LiVF4 (Cmmm)

The starting structure is a calculated one from the Alexandria database (agm003201015).

Structure relaxed by PBEsol in the program VASP. Also run on that structure: rMS-RPBEl (VASP). Relaxed separately: the machine-learned potential SevenNet-l3i5 and r2SCAN (VASP).

Computing times, on virtual CPUs of a shared Intel Xeon server
Method | k-points | One run
PBEsol (VASP) | 8×8×12 | not given
rMS-RPBEl (VASP) | 8×8×12 | not given
r2SCAN (VASP) | 8×8×12 | not given
HSE06 (VASP) | 4×4×7 | not given
SevenNet-l3i5 | n/a | under 1 s on 1 CPU
PBEsol+DMFT (w2dynamics) | 12×8×8 | 11 min on 8 CPUs
One run is the wall time to compute the 6-atom cell from scratch, at fixed geometry with those k-points, plus any analysis of its bands, orbitals and charges, which differs between methods. DMFT's k-points and times are for primitive cells, which can have fewer atoms, and one run covers its bands and all the iterations of its loop.

rMS-RPBEl is a regularised meta-GGA “made simple”, meant for molecules on metals. rMS-RPBEl typically makes a semiconductor's gap 0.8 eV too narrow. The density of states is a broadened average over interpolated bands, and can be 20% or more from the value at the Fermi level itself. Bulk LiVF4 was computed with parallel spins. At its relaxed geometry under PBEsol, one antiparallel start ends about 45 meV per magnetic atom higher, and no other order was tried.

The crystal is orthorhombic (Cmmm). Its primitive cell in fractional coordinates:
a, b, c = 4.599, 4.599, 3.062 Å; α, β, γ = 90°, 90°, 92.09°
Li 0 0 0
F 0.2053 0.2053 0.5
F 0.7947 0.7947 0.5
F 0.688 0.312 0
F 0.312 0.688 0
V 0.5 0.5 0.5

Property | Method and value
Band gap (eV) | PBEsol gives 0.00, rMS-RPBEl gives 0.73, r2SCAN gives 0.68
Formation energy (eV/atom) | PBEsol gives −2.886, r2SCAN gives −3.275
Spin moment per atom (μB) | PBEsol gives 0.33, rMS-RPBEl gives 0.33, r2SCAN gives 0.33
Volume per atom (Å³) | PBEsol gives 10.79, SevenNet-l3i5 gives 11.58, r2SCAN gives 10.70
Density of states at E_F (states/eV per atom) | PBEsol gives 0.71
Highest phonon at Γ (cm⁻¹) | PBEsol gives 556, SevenNet-l3i5 gives 526

It has no band gap in PBEsol, and the states at the Fermi level are mainly V d. Dynamical mean-field theory (PBEsol+DMFT in w2dynamics; U = 5.8 eV and J = 0.64 eV on V d; a static U of 12 eV on F p) describes the paramagnet at 600 K. Such results depend on U and J, and a gap is typically 0.6 eV off. The paramagnet is an insulator, whose states are 90% V d just below the gap and 94% just above. It has a gap of about 2.1 eV and unscreened d moments of up to 2.0 μB.

At 0 K, PBEsol finds no imaginary vibration at the zone centre, though SevenNet-l3i5 finds almost no stiffness against one strain.